Computed properties of Pt3Mg2Cu (P-3m1)

Pt3Mg2Cu was built from Pt3Ag2Cu (P-3m1) by replacing Ag by Mg.

The geometry is from r2SCAN (our DFT code, 500 eV cutoff) under symmetry constraints. Values from the hybrid HSE06 (our DFT code), PBEsol (our DFT code) and the machine-learned potential MACE-MPA-0 follow a separate relaxation.

Computing times, on virtual CPUs of a shared AMD EPYC server
Method | k-points | One run
r2SCAN (our DFT code) | 17×17×3 | 53 s on 1 CPU
PBEsol (our DFT code) | 17×17×3 | 32 s on 1 CPU
OFR2 (VASP) | 17×17×3 | not given
HSEsol (our DFT code) | 14×14×3 | 24 s on 8 CPUs
HSE06 (our DFT code) | 14×14×3 | 29 s on 8 CPUs
MACE-MPA-0 | n/a | under 1 s on 1 CPU
One run is the wall time to compute the 6-atom cell from scratch, at fixed geometry with those k-points, plus any analysis of its bands, orbitals and charges, which differs between methods.

HSE06 tends to make a metal's bands too wide and its moments too large, so a GGA is often nearer to measurement. The density of states is a broadened average over interpolated bands, and can be 20% or more from the value at the Fermi level itself.

Property | Method and value
Formation energy (eV/atom) | r2SCAN gives −0.439, HSE06 gives −0.507, PBEsol gives −0.385, MACE-MPA-0 gives −0.442
Volume per atom (Å³) | r2SCAN gives 15.12, HSE06 gives 15.19, PBEsol gives 14.91, MACE-MPA-0 gives 15.47
Bulk modulus (GPa) | PBEsol gives 161, MACE-MPA-0 gives 141
Density of states at E_F (states/eV per atom) | r2SCAN gives 0.46, HSE06 gives 0.36, PBEsol gives 0.50
Shear modulus (GPa) | PBEsol gives 54, MACE-MPA-0 gives 47
Debye temperature from elasticity (K) | PBEsol gives 278, MACE-MPA-0 gives 260

It has no band gap in r2SCAN. It has none in HSEsol or HSE06 either.

At 0 K, r2SCAN finds no imaginary vibration at the zone centre.

The crystal is trigonal (P-3m1). Its primitive cell in JSON:
{"lattice_angstrom": [[1.4412, 2.4962, 0.0], [1.4412, -2.4962, 0.0], [0.0, 0.0, -12.6109]], "species": ["Cu", "Mg", "Mg", "Pt", "Pt", "Pt"], "fractional": [[0.0, 0.0, 0.5], [0.3333, 0.6667, 0.8286], [0.6667, 0.3333, 0.1714], [0.0, 0.0, 0.0], [0.3333, 0.6667, 0.3382], [0.6667, 0.3333, 0.6618]]}